Relaxed structures from a DFT study of As on Y's site in Y2O3 (Ia-3)

They can include metastable forms and reference structures, such as a clean host or a free molecule. Learned potentials proposed many of the starting structures, and made any amorphous part.

A periodic cell (AsO96Y63, charge -1, atomic moments summing to 0.6 μB), relaxed in r2SCAN:
160
Lattice="-10.6087 -10.6087 0 -10.6087 0 -10.6087 0 -10.6087 -10.6087" pbc="T T T"
As -20.842 -20.839 -20.84
O -12.276 -12.113 -19.973
O -14.883 -14.435 -19.838
O -17.292 -16.954 -19.718
Y -13.609 -15.914 -18.565
Y -12.937 -10.632 -18.562
Y -15.899 -13.259 -18.219
Y -10.579 -7.961 -18.214
O -17.282 -14.866 -17.405
O -14.54 -11.649 -17.381
O -9.218 -9.57 -17.376
O -16.954 -19.717 -17.291
O -14.867 -17.405 -17.282
O -11.628 -12.102 -17.241
O -19.718 -17.291 -16.954
O -12.08 -9.221 -16.954
O -14.412 -14.532 -16.948
Y -13.259 -18.219 -15.899
Y -15.91 -15.91 -15.91
Y -10.612 -15.9 -15.921
Y -18.565 -13.609 -15.914
Y -13.251 -12.91 -15.904
Y -15.921 -10.612 -15.899
Y -10.608 -10.606 -15.9
Y -7.95 -8.296 -15.903
O -14.435 -19.838 -14.882
O -17.406 -17.282 -14.866
O -12.099 -14.524 -14.86
O -9.105 -11.984 -14.858
O -14.419 -9.23 -14.871
O -11.649 -17.38 -14.54
O -16.948 -14.411 -14.531
O -14.86 -12.099 -14.524
O -9.556 -9.109 -14.522
O -11.652 -6.805 -14.538
O -14.532 -16.948 -14.411
O -19.838 -14.882 -14.435
O -9.23 -14.871 -14.418
O -11.983 -11.644 -14.396
O -6.685 -9.565 -14.42
Y -15.914 -18.565 -13.609
Y -10.601 -13.255 -13.604
Y -18.219 -15.899 -13.258
Y -12.91 -15.904 -13.251
Y -13.604 -10.601 -13.255
Y -8.296 -10.606 -13.254
Y -2.985 -10.598 -13.26
Y -12.924 -5.305 -13.265
Y -10.632 -18.561 -12.938
Y -15.905 -13.25 -12.909
Y -5.305 -13.265 -12.924
Y -10.606 -7.954 -12.915
O -12.112 -19.973 -12.276
O -9.222 -16.952 -12.08
O -14.525 -14.86 -12.099
O -19.973 -12.276 -12.112
O -6.686 -11.658 -12.101
O -17.241 -11.628 -12.102
O -11.981 -9.563 -12.096
O -9.224 -6.35 -12.109
O -11.645 -14.396 -11.983
O -9.564 -12.097 -11.981
O -14.858 -9.105 -11.984
O -4.321 -9.128 -11.986
O -6.348 -6.792 -11.992
O -11.665 -3.82 -11.994
O -6.805 -14.538 -11.652
O -3.819 -11.994 -11.665
O -12.101 -6.686 -11.659
O -12.102 -17.241 -11.628
O -17.381 -14.54 -11.649
O -14.397 -11.983 -11.644
O -9.112 -9.228 -11.646
Y -2.649 -8.317 -10.666
Y -7.961 -18.214 -10.58
Y -15.9 -15.921 -10.611
Y -10.606 -15.9 -10.608
Y -13.255 -13.604 -10.6
Y -18.563 -12.937 -10.63
Y -7.954 -12.915 -10.606
Y -15.9 -10.607 -10.606
Y -10.604 -10.604 -10.604
Y -5.3 -10.619 -10.605
Y -13.254 -8.296 -10.606
Y -7.95 -7.609 -10.608
Y -10.605 -5.301 -10.619
Y -13.26 -2.986 -10.598
O -9.109 -14.522 -9.556
O -12.097 -11.981 -9.563
O -17.377 -9.218 -9.571
O -6.802 -9.233 -9.562
O -14.421 -6.685 -9.565
O -3.807 -6.687 -9.574
O -9.124 -3.927 -9.565
O -9.571 -17.376 -9.218
O -14.871 -14.419 -9.229
O -16.952 -12.08 -9.222
O -6.349 -12.109 -9.224
O -11.646 -9.112 -9.228
O -1.058 -9.105 -9.241
O -9.562 -6.803 -9.233
O -11.984 -14.858 -9.105
O -9.228 -11.646 -9.113
O -14.523 -9.556 -9.108
O -3.925 -9.564 -9.124
O -6.68 -6.344 -9.116
O -11.986 -4.322 -9.128
O -9.237 -1.064 -9.1
Y -10.606 -13.254 -8.296
Y -15.904 -7.95 -8.296
Y -5.298 -7.961 -8.311
Y -10.666 -2.649 -8.317
Y -8.297 -15.904 -7.95
Y -18.215 -10.58 -7.961
Y -12.915 -10.606 -7.954
Y -8.311 -5.299 -7.961
Y -2.993 -5.312 -7.964
Y -7.608 -10.608 -7.95
Y -10.608 -7.95 -7.608
Y -5.312 -2.65 -7.614
O -14.538 -11.652 -6.805
O -9.233 -9.563 -6.802
O -1.371 -6.353 -6.807
O -11.992 -6.348 -6.793
O -6.689 -4.261 -6.8
O -9.565 -14.42 -6.684
O -11.658 -12.101 -6.686
O -6.343 -9.116 -6.68
O -4.261 -6.8 -6.689
O -9.574 -3.808 -6.687
O -3.816 -3.931 -6.356
O -6.806 -1.371 -6.353
O -6.792 -11.992 -6.348
O -12.109 -9.224 -6.349
O -9.117 -6.681 -6.343
Y -13.265 -12.924 -5.306
Y -10.619 -10.605 -5.3
Y -7.961 -8.311 -5.298
Y -2.65 -7.614 -5.312
Y -5.306 -5.306 -5.306
Y -0.004 -5.304 -5.305
Y -7.964 -2.993 -5.312
Y -5.305 -0.004 -5.305
O -9.128 -11.986 -4.321
O -6.8 -6.689 -4.261
O -1.506 -3.942 -4.274
O -9.565 -9.124 -3.926
O -6.356 -3.816 -3.931
O -4.275 -1.506 -3.942
O -11.994 -11.665 -3.819
O -6.688 -9.574 -3.807
O -3.931 -6.356 -3.816
Y -10.598 -13.26 -2.985
Y -5.312 -7.964 -2.993
Y -8.318 -10.666 -2.648
Y -7.614 -5.312 -2.65
O -3.943 -4.275 -1.506
O -6.353 -6.806 -1.371
O -9.106 -9.238 -1.059
Y -5.305 -5.305 -0.004

A periodic cell (AsO96Y63, charge +1, atomic moments summing to 0.9 μB), relaxed in r2SCAN:
160
Lattice="-10.6087 -10.6087 0 -10.6087 0 -10.6087 0 -10.6087 -10.6087" pbc="T T T"
As -21.195 -21.116 -21.109
O -12.058 -11.942 -20.225
O -14.857 -14.409 -19.855
O -17.304 -16.965 -19.737
Y -13.596 -15.902 -18.571
Y -12.907 -10.653 -18.563
Y -15.909 -13.262 -18.23
Y -10.555 -7.954 -18.21
O -17.287 -14.87 -17.416
O -14.52 -11.653 -17.42
O -9.218 -9.574 -17.395
O -16.959 -19.728 -17.31
O -14.862 -17.402 -17.298
O -11.642 -12.107 -17.311
O -19.724 -17.308 -16.967
O -14.416 -14.534 -16.965
O -12.096 -9.227 -17.04
Y -13.259 -18.223 -15.916
Y -15.908 -15.912 -15.917
Y -18.562 -13.606 -15.92
Y -13.257 -12.925 -15.914
Y -15.916 -10.611 -15.907
Y -10.603 -10.611 -15.908
Y -7.945 -8.303 -15.9
O -14.408 -19.847 -14.862
O -17.4 -17.292 -14.871
O -12.103 -14.539 -14.869
O -9.12 -11.983 -14.87
O -14.408 -9.237 -14.882
O -11.648 -17.424 -14.522
O -16.954 -14.417 -14.541
O -14.859 -12.106 -14.542
O -9.566 -9.116 -14.536
O -11.651 -6.809 -14.546
O -14.531 -16.958 -14.424
O -19.84 -14.877 -14.435
O -9.234 -14.877 -14.41
O -11.982 -11.65 -14.432
O -6.676 -9.564 -14.421
Y -15.905 -18.562 -13.606
Y -10.605 -13.261 -13.603
Y -18.217 -15.907 -13.268
Y -12.918 -15.915 -13.264
Y -13.596 -10.607 -13.264
Y -8.298 -10.605 -13.257
Y -2.986 -10.637 -13.255
Y -12.918 -5.312 -13.272
Y -10.655 -18.588 -12.894
Y -15.901 -13.26 -12.927
Y -5.314 -13.266 -12.921
Y -10.601 -7.951 -12.915
O -9.229 -17.049 -12.101
O -14.529 -14.871 -12.105
O -20.1 -12.186 -12.062
O -17.273 -11.633 -12.114
O -6.678 -11.642 -12.096
O -11.977 -9.562 -12.105
O -9.222 -6.334 -12.095
O -11.979 -20.223 -12.03
O -11.643 -14.432 -11.989
O -9.562 -12.098 -11.987
O -14.861 -9.12 -11.987
O -4.233 -9.103 -11.981
O -6.342 -6.796 -11.987
O -11.658 -3.82 -12.001
O -17.401 -14.527 -11.656
O -6.805 -14.542 -11.654
O -14.412 -11.988 -11.654
O -3.823 -11.988 -11.653
O -12.112 -17.311 -11.643
O -9.104 -9.222 -11.649
O -12.087 -6.675 -11.647
Y -18.566 -12.906 -10.671
Y -7.959 -18.225 -10.565
Y -15.907 -15.911 -10.611
Y -10.609 -15.911 -10.611
Y -13.256 -13.604 -10.611
Y -7.954 -12.912 -10.609
Y -15.899 -10.611 -10.613
Y -10.601 -10.602 -10.606
Y -5.304 -10.612 -10.607
Y -13.249 -8.297 -10.611
Y -2.66 -8.327 -10.626
Y -7.947 -7.603 -10.604
Y -10.599 -5.289 -10.622
Y -13.251 -2.983 -10.643
O -9.116 -14.536 -9.577
O -12.095 -11.984 -9.568
O -17.388 -9.22 -9.578
O -6.773 -9.223 -9.561
O -14.414 -6.674 -9.571
O -3.794 -6.689 -9.572
O -9.113 -3.857 -9.549
O -0.764 -9.307 -9.362
O -9.385 -0.761 -9.322
O -9.573 -17.399 -9.223
O -14.874 -14.408 -9.237
O -17.029 -12.087 -9.224
O -6.338 -12.089 -9.232
O -11.64 -9.109 -9.229
O -9.561 -6.768 -9.23
O -11.982 -14.874 -9.124
O -9.222 -11.648 -9.111
O -14.525 -9.563 -9.119
O -3.858 -9.548 -9.117
O -6.674 -6.338 -9.109
O -11.976 -4.215 -9.113
Y -10.606 -13.256 -8.304
Y -15.893 -7.948 -8.307
Y -5.295 -7.948 -8.297
Y -10.615 -2.634 -8.342
Y -8.299 -15.9 -7.957
Y -18.214 -10.56 -7.968
Y -12.91 -10.605 -7.958
Y -8.3 -5.288 -7.951
Y -2.995 -5.296 -7.959
Y -7.607 -10.601 -7.949
Y -10.599 -7.947 -7.611
Y -5.321 -2.648 -7.62
O -14.541 -11.651 -6.807
O -9.225 -9.557 -6.777
O -1.366 -6.363 -6.824
O -11.98 -6.341 -6.8
O -6.687 -4.253 -6.792
O -9.564 -14.425 -6.69
O -11.647 -12.097 -6.682
O -6.341 -9.108 -6.674
O -4.254 -6.79 -6.688
O -9.576 -3.788 -6.693
O -6.788 -11.987 -6.355
O -3.821 -3.921 -6.357
O -6.818 -1.364 -6.36
O -12.093 -9.224 -6.349
O -9.106 -6.675 -6.34
Y -13.265 -12.92 -5.314
Y -10.613 -10.607 -5.304
Y -7.954 -8.306 -5.284
Y -2.652 -7.617 -5.321
Y -10.605 -5.302 -5.305
Y -5.305 -5.304 -5.304
Y -0.006 -5.304 -5.31
Y -7.958 -2.993 -5.301
Y -5.3 -0.005 -5.305
O -9.108 -11.979 -4.282
O -6.793 -6.689 -4.255
O -1.505 -3.939 -4.28
O -9.556 -9.13 -3.852
O -6.355 -3.82 -3.922
O -4.262 -1.498 -3.927
O -11.989 -11.651 -3.819
O -6.692 -9.581 -3.796
O -3.923 -6.358 -3.82
Y -10.615 -13.266 -3.004
Y -5.301 -7.966 -2.996
Y -7.618 -5.324 -2.652
Y -8.34 -10.66 -2.641
O -3.926 -4.259 -1.504
O -6.36 -6.82 -1.368
O -9.332 -9.385 -0.762
Y -5.3 -5.302 -0.01

A periodic cell (AsO48Y31), relaxed in r2SCAN:
80
Lattice="0 0 -10.6087 0 10.6087 0 10.6087 0 0" pbc="T T T"
As 10.53 0.078 -10.551
Y 2.644 2.982 -10.599
Y 5.316 10.601 -10.604
O 3.834 1.384 -9.569
O 6.811 3.92 -9.576
O 1.495 6.701 -9.57
O 9.09 9.236 -9.558
O 9.759 1.34 -9.354
O 1.036 3.818 -9.237
O 6.349 6.799 -9.244
O 4.257 9.134 -9.223
O 1.321 9.657 -9.167
O 6.74 1.06 -9.117
O 3.921 4.256 -9.12
O 9.237 6.354 -9.131
Y 5.315 2.655 -8.306
Y 0.001 7.988 -8.339
Y 2.991 0.013 -7.973
Y 2.303 5.316 -7.965
Y 7.617 5.312 -7.969
Y 8.304 10.567 -7.955
Y 0.048 2.645 -7.616
Y 5.299 7.956 -7.622
O 1.389 1.045 -6.78
O 9.242 4.242 -6.829
O 3.924 6.344 -6.807
O 6.686 9.563 -6.805
O 4.265 1.493 -6.685
O 6.354 3.815 -6.693
O 1.035 6.801 -6.703
O 9.57 9.108 -6.685
O 9.125 1.385 -6.415
O 1.492 3.908 -6.362
O 6.794 6.682 -6.358
O 3.808 9.23 -6.361
Y 2.656 2.291 -5.285
Y 7.961 2.987 -5.321
Y 5.304 5.303 -5.31
Y 10.605 5.299 -5.321
Y 2.645 7.609 -5.316
Y 7.956 8.291 -5.307
Y 0.001 10.604 -5.305
Y 5.293 10.599 -5.3
O 6.806 1.366 -4.271
O 3.811 3.922 -4.263
O 9.103 6.659 -4.283
O 1.488 9.237 -4.306
O 1.038 1.481 -3.897
O 9.569 3.789 -3.932
O 4.26 6.797 -3.932
O 6.349 9.107 -3.93
O 3.919 1.03 -3.801
O 6.684 4.249 -3.825
O 1.378 6.323 -3.837
O 9.229 9.566 -3.82
Y 5.304 2.643 -3.003
Y 0.011 7.944 -3.012
Y 2.997 5.308 -2.653
Y 8.302 5.29 -2.664
Y 7.619 10.592 -2.653
Y 2.269 10.572 -2.614
Y 10.598 2.626 -2.283
Y 5.299 7.956 -2.307
O 9.218 1.036 -1.462
O 1.383 4.236 -1.497
O 6.683 6.339 -1.507
O 1.179 8.969 -1.492
O 3.959 9.597 -1.49
O 6.36 1.502 -1.376
O 4.254 3.796 -1.38
O 9.561 6.78 -1.4
O 9.119 3.917 -1.033
O 3.817 6.683 -1.04
O 6.801 9.226 -1.05
O 1.398 1.326 -0.937
Y 7.956 2.291 -0.025
Y 0.01 5.32 -0.017
Y 5.304 5.301 -0.01
Y 7.966 7.611 -0.022
Y 2.636 8.322 -0.023

A periodic cell (AsO48Y31, charge +2), relaxed in HSE06:
80
Lattice="0 0 -10.6087 0 10.6087 0 10.6087 0 0" pbc="T T T"
Y 7.973 2.252 -10.587
Y 2.649 2.993 -10.544
O 9.358 9.385 -9.871
O 3.862 1.394 -9.57
O 6.83 3.909 -9.573
O 1.486 6.755 -9.574
O 9.868 1.249 -9.387
O 1.223 9.868 -9.362
O 6.358 6.822 -9.254
O 1.04 3.862 -9.217
O 4.157 9.129 -9.237
O 6.754 1.037 -9.123
O 3.918 4.255 -9.114
O 9.233 6.449 -9.133
Y 0.023 7.974 -8.359
Y 5.335 2.669 -8.298
Y 2.991 0.067 -7.961
Y 7.62 5.328 -7.962
Y 8.355 10.582 -7.978
Y 2.312 5.335 -7.942
Y 0.066 2.649 -7.618
Y 5.281 7.96 -7.624
O 9.249 4.248 -6.826
O 3.916 6.366 -6.783
O 9.572 9.121 -6.757
O 6.698 9.571 -6.832
O 1.393 1.041 -6.749
O 4.255 1.497 -6.692
O 6.366 3.828 -6.694
O 1.037 6.83 -6.702
O 9.127 1.374 -6.452
O 1.496 3.919 -6.355
O 6.778 6.691 -6.368
O 3.784 9.251 -6.363
Y 5.302 -0.001 -5.306
Y 10.607 0.001 -5.306
Y 2.668 2.312 -5.276
Y 7.959 2.988 -5.328
Y 5.303 5.303 -5.307
Y 10.607 5.304 -5.308
Y 2.648 7.62 -5.284
Y 7.939 8.294 -5.34
O 6.821 1.357 -4.252
O 9.11 6.689 -4.257
O 3.826 3.916 -4.244
O 1.478 9.234 -4.163
O 1.036 1.487 -3.856
O 9.57 3.779 -3.912
O 4.241 6.779 -3.92
O 6.353 9.111 -3.921
O 9.213 9.566 -3.865
O 3.908 1.038 -3.78
O 6.69 4.243 -3.831
O 1.356 6.359 -3.79
Y 5.327 2.649 -2.991
Y 10.542 7.958 -2.995
Y 2.987 5.282 -2.651
Y 8.294 5.271 -2.671
Y 7.615 10.542 -2.653
Y 2.251 0.024 -2.636
Y 10.581 2.633 -2.255
Y 5.27 7.939 -2.316
O 1.373 4.158 -1.482
O 6.688 6.354 -1.5
O 3.853 9.573 -1.489
O 6.448 1.479 -1.377
O 4.247 3.785 -1.36
O 9.566 6.747 -1.397
O 9.383 0.741 -1.252
O 0.739 9.359 -1.227
O 9.121 3.854 -1.038
O 3.778 6.699 -1.039
O 6.745 9.214 -1.045
O 1.249 1.224 -0.743
Y 7.957 7.616 -0.069
As -0.001 0 -0.002
Y 5.304 -0.001 -0.002
Y 0 5.305 -0.003
Y 5.304 5.303 -0.003
Y 2.632 8.355 -0.029

A periodic cell (AsO48Y31, charge +1, net moment 1 μB), relaxed in HSE06:
80
Lattice="0 0 -10.6087 0 10.6087 0 10.6087 0 0" pbc="T T T"
Y 2.657 3.006 -10.553
As 0.017 0.141 -10.46
O 3.849 1.397 -9.571
O 6.805 3.928 -9.574
O 1.481 6.755 -9.56
O 9.152 9.281 -9.601
O 9.847 1.315 -9.35
O 6.348 6.814 -9.251
O 1.204 9.867 -9.339
O 1.034 3.849 -9.222
O 4.19 9.15 -9.22
O 6.757 1.068 -9.123
O 3.908 4.259 -9.128
O 9.235 6.392 -9.127
Y 5.327 2.668 -8.309
Y 10.586 7.974 -8.349
Y 3.01 0.061 -7.957
Y 2.293 5.334 -7.956
Y 7.609 5.324 -7.965
Y 8.303 10.565 -7.945
Y 0.061 2.67 -7.589
Y 5.283 7.958 -7.625
O 1.39 1.042 -6.763
O 9.237 4.25 -6.824
O 3.914 6.35 -6.804
O 6.687 9.561 -6.815
O 4.255 1.49 -6.697
O 6.352 3.825 -6.698
O 1.027 6.81 -6.708
O 9.568 9.113 -6.702
O 9.127 1.389 -6.435
O 1.492 3.911 -6.353
O 6.779 6.69 -6.367
O 3.798 9.239 -6.372
Y 2.655 2.285 -5.267
Y 7.949 2.991 -5.327
Y 5.302 5.307 -5.308
Y 10.598 5.302 -5.316
Y 2.646 7.605 -5.316
Y 7.949 8.287 -5.311
Y 5.298 10.596 -5.301
Y 10.601 10.603 -5.301
O 6.806 1.366 -4.267
O 3.818 3.91 -4.26
O 9.095 6.654 -4.286
O 1.484 9.235 -4.312
O 9.559 3.778 -3.922
O 4.249 6.786 -3.928
O 6.354 9.109 -3.933
O 3.918 1.025 -3.808
O 1.046 1.463 -3.84
O 6.682 4.246 -3.83
O 1.374 6.318 -3.835
O 9.226 9.563 -3.831
Y 5.307 2.643 -3.001
Y 0 7.933 -3.018
Y 2.992 5.284 -2.664
Y 8.293 5.293 -2.667
Y 2.265 10.528 -2.65
Y 7.625 10.583 -2.652
Y 10.557 2.633 -2.28
Y 5.307 7.951 -2.322
O 1.382 4.171 -1.479
O 6.686 6.35 -1.504
O 1.205 8.943 -1.526
O 3.959 9.596 -1.499
O 9.228 1.015 -1.417
O 6.372 1.498 -1.376
O 4.244 3.79 -1.371
O 9.557 6.771 -1.398
O 3.815 6.677 -1.056
O 6.789 9.227 -1.05
O 9.113 3.915 -1.031
O 1.253 1.208 -0.738
Y 2.659 8.302 -0.075
Y 7.937 2.289 -0.03
Y 5.311 5.305 -0.015
Y 10.607 5.319 -0.017
Y 7.961 7.623 -0.038
Y 5.311 10.597 -0.003

A periodic cell (AsO48Y31), relaxed in HSE06:
80
Lattice="0 0 -10.6087 0 10.6087 0 10.6087 0 0" pbc="T T T"
Y 2.67 3.005 -10.557
Y 0.013 5.293 -10.604
Y 7.958 7.611 -10.588
O 3.83 1.377 -9.563
O 6.79 3.911 -9.576
O 1.5 6.745 -9.554
O 8.988 9.086 -9.389
O 1.355 9.74 -9.367
O 1.078 3.843 -9.21
O 6.339 6.769 -9.228
O 4.227 9.099 -9.222
O 6.663 1.012 -9.134
O 9.435 1.644 -9.118
O 3.925 4.251 -9.123
O 9.252 6.293 -9.109
Y 5.341 2.641 -8.32
Y 10.546 7.959 -8.329
Y 3.025 0.041 -7.954
Y 8.344 0.024 -7.994
Y 7.615 5.274 -7.962
Y 2.31 5.323 -7.943
Y 10.589 2.652 -7.606
Y 5.327 7.951 -7.605
O 1.397 1.027 -6.789
O 9.231 4.269 -6.765
O 3.939 6.351 -6.787
O 6.696 9.563 -6.793
O 4.258 1.483 -6.704
O 6.357 3.801 -6.684
O 1.05 6.808 -6.683
O 9.625 9.129 -6.653
O 6.811 6.678 -6.354
O 3.805 9.232 -6.361
O 9.158 1.384 -6.271
O 1.513 3.941 -6.334
Y 0.003 0.007 -5.287
Y 2.666 2.314 -5.312
Y 7.969 2.997 -5.289
Y 0.008 5.308 -5.307
Y 5.322 5.297 -5.305
Y 2.662 7.601 -5.301
Y 7.97 8.317 -5.322
Y 5.331 10.603 -5.324
O 6.775 1.381 -4.276
O 3.83 3.915 -4.26
O 9.133 6.697 -4.251
O 1.518 9.216 -4.2
O 6.345 9.102 -3.95
O 1.106 1.488 -3.88
O 9.579 3.836 -3.918
O 4.26 6.773 -3.927
O 3.94 1.038 -3.831
O 6.698 4.26 -3.805
O 1.381 6.35 -3.794
O 9.237 9.547 -3.816
Y 5.32 2.644 -3
Y 10.575 7.944 -3.013
Y 7.609 0.015 -2.658
Y 3.003 5.271 -2.655
Y 2.373 10.598 -2.712
Y 8.315 5.31 -2.642
Y 10.564 2.655 -2.325
Y 5.337 7.934 -2.328
O 9.114 1.23 -1.699
O 1.409 4.186 -1.463
O 6.687 6.332 -1.497
O 3.924 9.522 -1.509
O 6.293 1.457 -1.387
O 4.252 3.792 -1.374
O 9.597 6.814 -1.37
O 1.036 9.199 -1.319
O 3.824 6.661 -1.058
O 6.79 9.21 -1.056
O 9.137 3.974 -1.032
O 1.462 1.173 -0.892
As 0.368 10.473 -0.148
Y 8.01 2.277 -0.018
Y 5.33 5.276 -0.009
Y 2.743 8.26 -0.009
Y 5.332 10.604 -0.01

A periodic cell (AsO48Y31, charge -1, net moment 1 μB), relaxed in HSE06:
80
Lattice="0 0 -10.6087 0 10.6087 0 10.6087 0 0" pbc="T T T"
Y 2.656 3.011 -10.585
Y 7.966 7.63 -10.589
Y 5.321 10.604 -10.603
As 0.375 0.377 -10.233
O 3.836 1.391 -9.562
O 6.797 3.92 -9.573
O 1.491 6.695 -9.552
O 8.946 9.111 -9.357
O 9.563 1.504 -9.239
O 1.047 3.836 -9.218
O 6.334 6.782 -9.227
O 4.265 9.135 -9.212
O 6.696 1.058 -9.118
O 3.924 4.266 -9.114
O 9.234 6.3 -9.12
O 1.374 9.557 -9.101
Y 5.321 2.655 -8.313
Y 10.554 7.972 -8.318
Y 3.01 0.023 -7.953
Y 2.296 5.322 -7.954
Y 7.609 5.299 -7.965
Y 8.284 10.588 -7.953
Y 0.025 2.657 -7.598
Y 5.313 7.965 -7.608
O 1.391 1.047 -6.773
O 9.23 4.258 -6.795
O 3.927 6.353 -6.796
O 6.677 9.57 -6.774
O 4.266 1.495 -6.685
O 6.353 3.813 -6.682
O 1.036 6.797 -6.689
O 9.584 9.122 -6.633
O 3.814 9.23 -6.35
O 9.134 1.397 -6.346
O 1.494 3.924 -6.344
O 6.798 6.683 -6.347
Y 10.603 0.006 -5.288
Y 2.655 2.296 -5.288
Y 7.964 3.001 -5.295
Y 5.306 5.307 -5.302
Y 10.601 5.319 -5.311
Y 2.644 7.61 -5.31
Y 7.966 8.307 -5.292
Y 5.298 10.601 -5.29
O 6.782 1.382 -4.274
O 3.812 3.928 -4.255
O 9.11 6.679 -4.264
O 1.489 9.235 -4.309
O 1.058 1.491 -3.913
O 9.569 3.835 -3.932
O 4.262 6.799 -3.926
O 6.345 9.11 -3.93
O 3.919 1.036 -3.812
O 6.683 4.262 -3.81
O 1.382 6.335 -3.827
O 9.23 9.562 -3.802
Y 5.298 2.644 -2.999
Y 0.02 7.966 -2.979
Y 7.629 0.02 -2.643
Y 3.001 5.315 -2.644
Y 8.307 5.317 -2.643
Y 2.29 10.553 -2.636
Y 10.588 2.656 -2.325
Y 5.316 7.966 -2.301
O 9.111 1.251 -1.662
O 1.396 4.264 -1.475
O 6.678 6.345 -1.499
O 1.251 8.947 -1.497
O 3.975 9.585 -1.486
O 6.3 1.49 -1.374
O 4.258 3.814 -1.379
O 9.561 6.807 -1.379
O 1.502 1.374 -1.048
O 9.122 3.975 -1.025
O 3.834 6.678 -1.039
O 6.807 9.231 -1.048
Y 7.971 2.291 -0.056
Y 0.006 5.321 -0.006
Y 5.318 5.298 -0.008
Y 2.655 8.285 -0.019

A periodic cell (AsO48Y31, charge -2), relaxed in HSE06:
80
Lattice="0 0 -10.6087 0 10.6087 0 10.6087 0 0" pbc="T T T"
Y 7.951 7.617 -10.59
Y 5.332 10.6 -10.604
Y 2.616 2.974 -10.541
As 0.56 0.563 -10.048
O 3.903 1.401 -9.576
O 6.795 3.915 -9.583
O 1.486 6.696 -9.558
O 8.864 9.062 -9.307
O 9.496 1.57 -9.202
O 1.033 3.903 -9.208
O 6.32 6.768 -9.227
O 4.282 9.146 -9.216
O 6.699 1.052 -9.122
O 3.923 4.262 -9.097
O 9.225 6.288 -9.129
O 1.414 9.488 -9.033
Y 5.333 2.65 -8.317
Y 10.543 7.984 -8.324
Y 2.974 0.067 -7.992
Y 2.292 5.334 -7.959
Y 7.614 5.286 -7.971
Y 8.286 10.602 -7.96
Y 0.069 2.617 -7.635
Y 5.309 7.976 -7.614
O 9.233 4.253 -6.799
O 3.93 6.359 -6.795
O 6.674 9.576 -6.773
O 1.401 1.034 -6.705
O 4.263 1.512 -6.685
O 6.359 3.814 -6.679
O 1.027 6.795 -6.694
O 9.582 9.122 -6.625
O 6.798 6.681 -6.352
O 3.811 9.233 -6.355
O 9.145 1.394 -6.331
O 1.511 3.923 -6.347
Y 10.6 0.005 -5.277
Y 2.65 2.292 -5.276
Y 7.976 2.995 -5.3
Y 5.305 5.306 -5.303
Y 10.602 5.304 -5.326
Y 2.638 7.615 -5.323
Y 7.962 8.307 -5.298
Y 5.282 10.602 -5.304
O 6.768 1.382 -4.289
O 9.101 6.667 -4.28
O 1.48 9.226 -4.32
O 3.814 3.93 -4.25
O 1.051 1.487 -3.911
O 9.575 3.836 -3.936
O 4.257 6.798 -3.928
O 6.329 9.102 -3.942
O 3.914 1.027 -3.813
O 6.681 4.257 -3.811
O 1.381 6.32 -3.841
O 9.218 9.546 -3.799
Y 5.286 2.639 -2.995
Y 0.019 7.951 -2.992
Y 7.616 0.019 -2.658
Y 2.995 5.31 -2.632
Y 8.306 5.311 -2.647
Y 2.283 10.543 -2.624
Y 10.601 2.65 -2.324
Y 5.309 7.962 -2.301
O 9.062 1.301 -1.744
O 1.393 4.28 -1.465
O 6.666 6.33 -1.507
O 1.301 8.865 -1.546
O 3.983 9.584 -1.486
O 6.289 1.481 -1.383
O 4.253 3.811 -1.376
O 9.545 6.81 -1.391
O 1.567 1.412 -1.115
O 6.809 9.219 -1.063
O 9.121 3.984 -1.027
O 3.835 6.674 -1.032
Y 7.983 2.284 -0.067
Y 0.005 5.332 -0.01
Y 5.303 5.283 -0.007
Y 2.648 8.286 -0.005

A periodic cell (AsO48Y31, charge +2), relaxed in DD-RSH-CAM:
80
Lattice="0 0 -10.6087 0 10.6087 0 10.6087 0 0" pbc="T T T"
Y 7.98 2.242 -10.584
Y 2.648 2.994 -10.541
O 9.379 9.388 -9.88
O 3.867 1.397 -9.567
O 6.822 3.904 -9.57
O 1.479 6.762 -9.576
O 9.878 1.228 -9.391
O 1.219 9.879 -9.383
O 6.362 6.817 -9.251
O 1.044 3.868 -9.214
O 4.153 9.137 -9.234
O 6.761 1.034 -9.132
O 3.914 4.251 -9.121
O 9.231 6.457 -9.138
Y 0.026 7.981 -8.369
Y 5.336 2.666 -8.304
Y 2.994 0.07 -7.962
Y 7.615 5.327 -7.963
Y 8.365 10.585 -7.983
Y 2.306 5.338 -7.944
Y 0.07 2.649 -7.617
Y 5.277 7.957 -7.619
O 9.248 4.248 -6.818
O 3.909 6.367 -6.775
O 9.57 9.127 -6.766
O 6.704 9.565 -6.829
O 1.397 1.044 -6.743
O 4.25 1.49 -6.696
O 6.365 3.835 -6.701
O 1.04 6.824 -6.706
O 9.137 1.376 -6.458
O 1.489 3.915 -6.36
O 6.774 6.698 -6.372
O 3.792 9.248 -6.363
Y 5.305 0.001 -5.309
Y 2.666 2.308 -5.273
Y 7.957 2.992 -5.334
Y 0 5.303 -5.305
Y 5.304 5.306 -5.306
Y 2.647 7.616 -5.283
Y 7.94 8.302 -5.338
Y 0 10.606 -5.308
O 9.118 6.693 -4.256
O 6.816 1.36 -4.248
O 3.835 3.91 -4.244
O 1.471 9.232 -4.154
O 9.564 3.782 -3.907
O 4.239 6.775 -3.912
O 6.354 9.12 -3.918
O 9.21 9.566 -3.872
O 3.903 1.041 -3.788
O 1.034 1.48 -3.849
O 6.697 4.239 -3.837
O 1.359 6.363 -3.793
Y 5.326 2.649 -2.994
Y 10.534 7.961 -2.997
Y 2.991 5.277 -2.653
Y 8.301 5.273 -2.671
Y 7.612 10.535 -2.651
Y 2.241 0.027 -2.63
Y 5.272 7.941 -2.309
Y 10.584 2.628 -2.245
O 1.375 4.154 -1.473
O 6.692 6.355 -1.492
O 3.843 9.571 -1.485
O 6.456 1.473 -1.379
O 4.247 3.793 -1.362
O 9.565 6.739 -1.4
O 9.387 0.731 -1.231
O 0.729 9.38 -1.223
O 9.126 3.845 -1.04
O 3.781 6.705 -1.046
O 6.738 9.211 -1.044
O 1.226 1.22 -0.732
Y 7.959 7.613 -0.075
Y 5.301 0.001 -0.005
As 10.607 -0.001 -0.002
Y 5.302 5.306 -0.001
Y 10.605 5.302 -0.001
Y 2.627 8.367 -0.026
